Relaxed structures: CoNiSi

Films of CoNiSi with (100) faces were cut to different thicknesses. Each has the bulk's composition, and bare surfaces. Indices refer to the conventional cell of the ordered crystal (Pmn21). The in-plane lattice was held at the bulk's, and all atoms relaxed.

CoNiSi (Pmn21), relaxed in PBE (VASP):
{"group": "Pmn2_1", "cell": {"a": 3.699, "b": 4.957, "c": 7.076}, "sites": [["Co", "2a", 0, 0.4267, 0.0639], ["Co", "2a", 0, 0.7934, 0.7903], ["Ni", "2a", 0, 0.2908, 0.7133], ["Ni", "2a", 0, 0.9101, 0.4345], ["Si", "2a", 0, 0.4472, 0.3901], ["Si", "2a", 0, 0.965, 0.1079]]}

The (100) surface of CoNiSi (Pmn21), 3.7 Å film, relaxed in PBE (VASP):
12
Lattice="4.9572 0 0 0 7.0755 0 0 0 14.8495" pbc="T T F"
Ni 4.903 0.744 6.247
Co 2.51 2.831 6.318
Si 2.488 0.369 6.531
Si 4.943 3.181 6.572
Ni 1.244 5.285 6.65
Co 3.701 5.28 6.745
Co 1.256 1.742 8.105
Ni 3.713 1.747 8.199
Si 2.47 3.907 8.318
Si 0.014 6.719 8.277
Co 2.447 6.368 8.531
Ni 0.054 4.281 8.603

The (100) surface of CoNiSi (Pmn21), 5.5 Å film, relaxed in PBE (VASP):
18
Lattice="4.9572 0 0 0 7.0755 0 0 0 16.6989" pbc="T T F"
Si 4.723 2.989 6.417
Si 2.188 0.591 6.453
Ni 4.585 0.605 6.503
Co 2.162 2.941 6.521
Co 3.851 5.105 6.591
Ni 1.372 5.497 6.56
Co 1.145 1.533 8.349
Ni 3.623 1.98 8.349
Ni 0.455 3.966 8.349
Si 2.733 4.233 8.349
Si 0.174 6.369 8.349
Co 2.853 6.608 8.349
Co 3.851 5.105 10.108
Ni 1.372 5.497 10.139
Si 2.188 0.591 10.246
Ni 4.585 0.605 10.196
Co 2.162 2.941 10.178
Si 4.723 2.989 10.282

The (100) surface of CoNiSi (Pmn21), 7.4 Å film, relaxed in PBE (VASP):
24
Lattice="4.9572 0 0 0 7.0755 0 0 0 18.5484" pbc="T T F"
Si 2.017 0.566 6.43
Si 4.806 2.99 6.444
Ni 4.386 0.694 6.507
Co 2.232 2.918 6.536
Ni 1.384 5.397 6.528
Co 3.862 5.079 6.597
Si 0.165 6.361 8.224
Co 1.071 1.522 8.322
Co 2.827 6.623 8.311
Ni 3.566 2.041 8.447
Ni 0.422 3.978 8.424
Si 2.722 4.284 8.362
Ni 4.535 0.44 10.124
Ni 1.392 5.579 10.102
Si 2.235 0.746 10.187
Co 2.131 3.085 10.237
Co 3.886 5.059 10.226
Si 4.792 2.823 10.324
Co 1.095 1.541 11.951
Ni 3.573 1.859 12.02
Ni 0.571 4.232 12.042
Co 2.725 6.456 12.013
Si 2.94 4.104 12.118
Si 0.151 6.528 12.104
